Relaxed structures from a DFT study of Cr on Si's site in GeSi (F-43m)

They can include metastable forms and reference structures, such as a clean host or a free molecule. Learned potentials proposed many of the starting structures, and made any amorphous part.

A periodic cell (CrGe27Si26, charge +2, net moment 4 μB), relaxed in DD-RSH-CAM:
54
Lattice="-8.3202 0 8.3202 0 8.3202 8.3202 -8.3202 8.3202 0" pbc="T T T"
Ge -8.3 8.315 0.021
Ge -5.544 2.78 2.771
Ge -8.319 5.539 2.783
Ge -0.191 2.921 2.971
Si -6.928 6.945 4.123
Si -4.166 4.165 4.15
Si -9.741 9.621 4.199
Ge -2.77 2.803 5.547
Ge -5.549 5.584 5.519
Ge -5.53 11.065 5.542
Ge -8.3 8.293 5.566
Si -6.947 4.171 6.893
Si -9.697 6.896 6.937
Si -4.153 6.924 6.927
Si -12.436 9.622 6.898
Si -6.933 9.691 6.938
Si -9.694 12.484 6.943
Ge -5.343 2.921 8.13
Ge -8.303 5.542 8.329
Ge -2.749 5.578 8.324
Ge -11.066 8.292 8.335
Ge -5.54 8.32 8.317
Ge -8.316 11.1 8.322
Ge -2.765 11.069 8.308
Si -9.744 4.171 9.681
Si -12.511 6.943 9.704
Si -6.929 6.929 9.707
Si -9.698 9.691 9.706
Si -4.161 9.693 9.708
Cr -15.275 9.995 9.682
Si -12.435 12.489 9.74
Si -6.931 12.47 9.707
Si -9.679 15.254 9.719
Ge -13.911 8.351 11.041
Ge -5.555 5.544 11.086
Ge -11.116 5.583 11.087
Ge -8.318 8.319 11.098
Ge -2.793 8.295 11.082
Ge -11.091 11.066 11.111
Si -9.709 6.924 12.485
Si -12.5 9.642 12.456
Si -6.927 9.694 12.476
Si -9.699 12.446 12.484
Si -15.225 12.489 12.522
Si -12.482 15.221 12.478
Ge -5.557 8.296 13.848
Ge -8.313 5.578 13.889
Ge -11.095 8.332 13.861
Ge -8.325 11.068 13.876
Ge -11.09 13.849 13.867
Si -9.693 9.646 15.265
Si -12.478 12.446 15.254
Si -15.244 15.255 15.28
Ge -13.856 13.858 16.636

A periodic cell (CrGe27Si26, charge +1, net moment 3 μB), relaxed in DD-RSH-CAM:
54
Lattice="-8.3202 0 8.3202 0 8.3202 8.3202 -8.3202 8.3202 0" pbc="T T T"
Ge -5.533 5.539 0.007
Ge -8.31 5.54 2.789
Ge -0.204 2.922 2.997
Si -6.923 6.966 4.125
Si -4.168 4.166 4.151
Si -9.741 9.611 4.215
Ge -5.541 5.589 5.518
Ge -2.765 2.812 5.555
Ge -11.084 5.527 5.556
Ge -8.29 8.289 5.583
Ge -5.521 11.064 5.558
Si -6.936 4.173 6.895
Si -9.688 6.901 6.949
Si -4.147 6.935 6.934
Si -12.424 9.612 6.9
Si -6.92 9.707 6.949
Si -9.681 12.485 6.959
Ge -5.322 2.921 8.119
Ge -8.296 5.53 8.341
Ge -11.053 8.289 8.348
Ge -5.536 8.309 8.327
Ge -8.303 11.086 8.337
Ge -2.767 11.065 8.314
Ge -11.054 13.906 8.328
Ge -16.596 8.353 8.368
Si -9.744 4.173 9.696
Si -6.924 6.933 9.715
Si -12.511 6.963 9.71
Si -9.69 9.707 9.72
Si -4.158 9.706 9.711
Cr -15.264 10.054 9.697
Si -12.425 12.49 9.741
Si -6.925 12.488 9.715
Si -9.665 15.272 9.728
Ge -13.918 8.38 11.038
Ge -11.121 5.589 11.1
Ge -8.312 8.31 11.104
Ge -2.794 8.292 11.087
Ge -11.078 11.064 11.121
Ge -5.546 11.086 11.093
Ge -13.872 13.853 11.091
Si -9.705 6.934 12.493
Si -12.493 9.664 12.466
Si -6.928 9.707 12.482
Si -15.226 12.49 12.536
Si -9.694 12.47 12.491
Si -12.48 15.223 12.484
Ge -13.875 16.613 13.85
Ge -11.09 8.332 13.87
Ge -8.323 11.065 13.876
Ge -16.631 13.907 13.907
Si -9.687 9.665 15.273
Si -12.471 12.47 15.263
Si -15.238 15.275 15.298

A periodic cell (CrGe27Si26, charge +2, net moment 4 μB), relaxed in HSE06:
54
Lattice="-8.3202 0 8.3202 0 8.3202 8.3202 -8.3202 8.3202 0" pbc="T T T"
Ge -8.305 5.522 2.787
Ge -2.8 5.583 2.796
Ge -0.233 2.992 3.01
Si -4.175 4.159 4.146
Si -6.945 6.949 4.141
Si -9.735 9.636 4.204
Ge -5.526 5.579 5.524
Ge -2.769 2.828 5.559
Ge -8.295 8.306 5.578
Ge -2.76 8.313 5.559
Ge -5.523 11.058 5.572
Ge -8.324 13.9 5.588
Si -6.965 4.181 6.896
Si -9.702 6.918 6.93
Si -4.15 6.935 6.942
Si -12.44 9.633 6.911
Si -6.922 9.702 6.951
Si -9.673 12.476 6.966
Ge -5.332 2.959 8.118
Ge -8.304 5.557 8.329
Ge -11.054 8.304 8.338
Ge -5.538 8.308 8.326
Ge -8.299 11.078 8.339
Ge -2.787 11.065 8.313
Ge -5.533 13.841 8.327
Ge -11.054 13.895 8.314
Ge -8.323 16.623 8.316
Si -9.748 4.184 9.66
Si -12.495 6.947 9.679
Si -6.926 6.936 9.711
Si -9.684 9.7 9.716
Si -4.167 9.706 9.71
Cr -15.263 9.968 9.743
Si -6.924 12.477 9.712
Si -12.43 12.489 9.769
Si -9.674 15.262 9.758
Ge -5.548 5.555 11.091
Ge -13.848 8.312 11.102
Ge -8.31 8.305 11.101
Ge -2.796 8.31 11.086
Ge -11.061 11.059 11.116
Ge -5.55 11.081 11.091
Si -9.697 6.936 12.49
Si -12.47 9.687 12.485
Si -6.928 9.702 12.475
Si -15.195 12.495 12.534
Si -9.699 12.476 12.49
Si -12.469 15.237 12.487
Ge -5.549 8.306 13.844
Ge -8.319 11.068 13.856
Ge -11.086 13.851 13.869
Si -9.693 9.698 15.264
Si -12.468 12.478 15.252
Si -15.206 15.266 15.289

A periodic cell (CrGe27Si26, net moment 2 μB), relaxed in HSE06:
54
Lattice="-8.3202 0 8.3202 0 8.3202 8.3202 -8.3202 8.3202 0" pbc="T T T"
Ge -2.794 5.556 2.769
Ge -5.561 8.307 2.759
Ge -0.08 2.834 2.851
Si -6.933 6.94 4.149
Si -4.162 4.16 4.159
Si -9.72 9.673 4.173
Ge -5.553 5.554 5.529
Ge -2.779 8.317 5.543
Ge -11.097 11.082 5.546
Ge -5.543 11.071 5.541
Ge -8.316 8.302 5.555
Ge -8.32 13.872 5.56
Si -6.936 4.174 6.914
Si -9.698 6.921 6.941
Si -4.162 6.933 6.931
Si -12.47 9.672 6.922
Si -6.94 9.711 6.934
Si -9.71 12.478 6.932
Ge -5.465 2.836 8.244
Ge -8.311 5.534 8.33
Ge -11.084 8.302 8.323
Ge -5.548 8.318 8.316
Ge -8.321 11.094 8.322
Ge -2.77 11.071 8.316
Ge -11.08 13.873 8.321
Ge -5.54 13.854 8.313
Ge -8.327 16.609 8.319
Si -9.73 4.174 9.701
Si -12.492 6.94 9.704
Si -6.936 6.945 9.707
Si -9.709 9.711 9.703
Si -4.166 9.711 9.709
Cr -15.269 9.829 9.692
Si -12.461 12.494 9.717
Si -6.936 12.49 9.706
Si -9.705 15.254 9.716
Ge -5.56 5.536 11.084
Ge -8.327 8.318 11.096
Ge -2.787 8.307 11.09
Ge -11.099 11.072 11.101
Ge -5.553 11.094 11.092
Ge -8.327 13.854 11.104
Si -9.711 6.933 12.481
Si -12.491 9.671 12.471
Si -6.934 9.71 12.478
Si -15.25 12.491 12.5
Si -9.715 12.471 12.49
Si -12.492 15.244 12.471
Ge -5.554 8.304 13.857
Ge -8.325 11.072 13.875
Ge -11.098 13.864 13.868
Si -12.476 12.468 15.248
Si -9.707 9.672 15.256
Si -15.252 15.255 15.26

A periodic cell (CrGe27Si26, atomic moments summing to 2 μB), relaxed in r2SCAN:
54
Lattice="-8.3202 0 8.3202 0 8.3202 8.3202 -8.3202 8.3202 0" pbc="T T T"
Ge -8.298 8.319 0.021
Ge -5.544 2.773 2.775
Ge -0.051 2.824 2.828
Si -6.934 6.953 4.133
Si -4.157 4.167 4.157
Si -9.705 9.694 4.162
Ge -5.556 5.572 5.517
Ge -8.315 8.31 5.548
Ge -2.776 8.318 5.543
Ge -11.09 11.086 5.545
Ge -5.545 11.074 5.539
Ge -8.31 2.752 5.557
Si -6.923 4.175 6.912
Si -9.695 6.919 6.937
Si -4.158 6.93 6.933
Si -12.473 9.695 6.933
Si -6.936 9.706 6.935
Si -9.703 12.487 6.933
Ge -5.487 2.825 8.267
Ge -8.309 5.532 8.328
Ge -11.085 8.308 8.318
Ge -5.545 8.315 8.321
Ge -8.32 11.094 8.319
Ge -2.763 11.073 8.323
Ge -11.067 13.889 8.333
Si -9.725 4.173 9.71
Si -6.93 6.932 9.709
Si -12.503 6.955 9.698
Si -9.704 9.705 9.702
Si -4.159 9.704 9.713
Cr -15.266 9.839 9.69
Si -12.457 12.49 9.708
Si -6.93 12.481 9.706
Si -9.682 15.268 9.717
Ge -11.119 5.574 11.079
Ge -13.899 8.337 11.058
Ge -8.319 8.315 11.093
Ge -11.095 11.075 11.094
Ge -13.87 13.853 11.089
Ge -8.321 13.852 11.101
Ge -11.094 16.63 11.095
Si -9.705 6.93 12.481
Si -12.49 9.678 12.466
Si -6.925 9.702 12.479
Si -15.253 12.49 12.499
Si -9.702 12.459 12.488
Si -12.482 15.242 12.478
Ge -16.624 13.888 13.889
Ge -11.089 13.851 13.866
Ge -13.864 16.631 13.867
Si -9.698 9.675 15.26
Si -12.472 12.459 15.25
Si -15.244 15.267 15.276
Ge -13.857 13.852 16.633

A periodic cell (CrGe27Si26, net moment 2 μB), relaxed in DD-RSH-CAM:
54
Lattice="-8.3202 0 8.3202 0 8.3202 8.3202 -8.3202 8.3202 0" pbc="T T T"
Ge -2.8 5.563 2.765
Ge -0.124 2.865 2.898
Si -6.927 6.947 4.137
Si -4.167 4.161 4.155
Si -9.732 9.665 4.186
Ge -2.775 2.772 5.546
Ge -5.558 5.563 5.522
Ge -2.782 8.314 5.54
Ge -5.541 11.067 5.54
Ge -8.311 8.298 5.556
Ge -8.317 13.877 5.565
Si -6.937 4.175 6.906
Si -9.706 6.914 6.934
Si -4.163 6.929 6.931
Si -12.455 9.666 6.91
Si -6.935 9.706 6.934
Si -9.705 12.48 6.939
Ge -5.419 2.867 8.2
Ge -8.314 5.531 8.326
Ge -11.083 8.298 8.329
Ge -5.548 8.31 8.32
Ge -8.319 11.085 8.323
Ge -2.768 11.069 8.315
Ge -11.077 13.88 8.326
Ge -5.544 13.852 8.32
Ge -8.317 16.614 8.328
Si -9.737 4.176 9.7
Si -12.502 6.945 9.709
Si -6.936 6.932 9.707
Si -9.708 9.707 9.708
Si -4.163 9.706 9.706
Cr -15.28 9.898 9.682
Si -12.453 12.493 9.723
Si -6.937 12.479 9.707
Si -9.696 15.254 9.715
Ge -5.555 5.535 11.089
Ge -13.906 8.33 11.051
Ge -8.323 8.31 11.095
Ge -2.788 8.301 11.088
Ge -11.1 11.066 11.104
Ge -5.551 11.085 11.091
Ge -8.321 13.853 11.102
Si -9.71 6.928 12.48
Si -12.5 9.661 12.462
Si -6.936 9.706 12.48
Si -15.245 12.492 12.508
Si -9.704 12.461 12.482
Si -12.484 15.236 12.483
Ge -5.559 8.302 13.859
Ge -8.325 11.068 13.878
Ge -11.094 13.839 13.867
Si -9.706 9.664 15.258
Si -12.483 12.462 15.255
Si -15.254 15.253 15.268
